Relaxed structures: NiCu2

In NiCu2, one Ni atom in 8 was replaced by Mn, Co or Pt. All runs used one cell of 24 atoms, in which the atoms and the lattice relaxed.

Mn substituting for Ni in NiCu2 (Fm-3m), 1 in 8, spin-polarized, relaxed in LDA:
{"group": "Fm-3m", "cell": {"a": 10.684}, "sites": [["Cu", "32f", 0.1247, 0.1247, 0.3753], ["Cu", "32f", 0.1281, 0.1281, 0.1281], ["Mn", "4a", 0, 0, 0], ["Ni", "4b", 0, 0, 0.5], ["Ni", "24d", 0, 0.25, 0.25]]}

Co substituting for Ni in NiCu2 (Fm-3m), 1 in 8, spin-polarized, relaxed in LDA:
{"group": "Fm-3m", "cell": {"a": 10.637}, "sites": [["Co", "4a", 0, 0, 0], ["Cu", "32f", 0.1249, 0.1249, 0.3751], ["Cu", "32f", 0.125, 0.125, 0.125], ["Ni", "4b", 0, 0, 0.5], ["Ni", "24d", 0, 0.25, 0.25]]}

Co substituting for Ni in NiCu2 (Fm-3m), 1 in 8, spin-polarized, relaxed in r2SCAN (doubtful):
{"group": "Fm-3m", "cell": {"a": 10.841}, "sites": [["Co", "4a", 0, 0, 0], ["Cu", "32f", 0.1249, 0.1249, 0.3751], ["Cu", "32f", 0.1268, 0.1268, 0.1268], ["Ni", "4b", 0, 0, 0.5], ["Ni", "24d", 0, 0.25, 0.25]]}

Pt substituting for Ni in NiCu2 (Fm-3m), 1 in 8, relaxed in LDA:
{"group": "Fm-3m", "cell": {"a": 10.724}, "sites": [["Cu", "32f", 0.1244, 0.1244, 0.3756], ["Cu", "32f", 0.131, 0.131, 0.131], ["Ni", "4b", 0, 0, 0.5], ["Ni", "24d", 0, 0.25, 0.25], ["Pt", "4a", 0, 0, 0]]}

Pt substituting for Ni in NiCu2 (Fm-3m), 1 in 8, relaxed in r2SCAN:
{"group": "Fm-3m", "cell": {"a": 10.899}, "sites": [["Cu", "32f", 0.1244, 0.1244, 0.3756], ["Cu", "32f", 0.1308, 0.1308, 0.1308], ["Ni", "4b", 0, 0, 0.5], ["Ni", "24d", 0, 0.25, 0.25], ["Pt", "4a", 0, 0, 0]]}
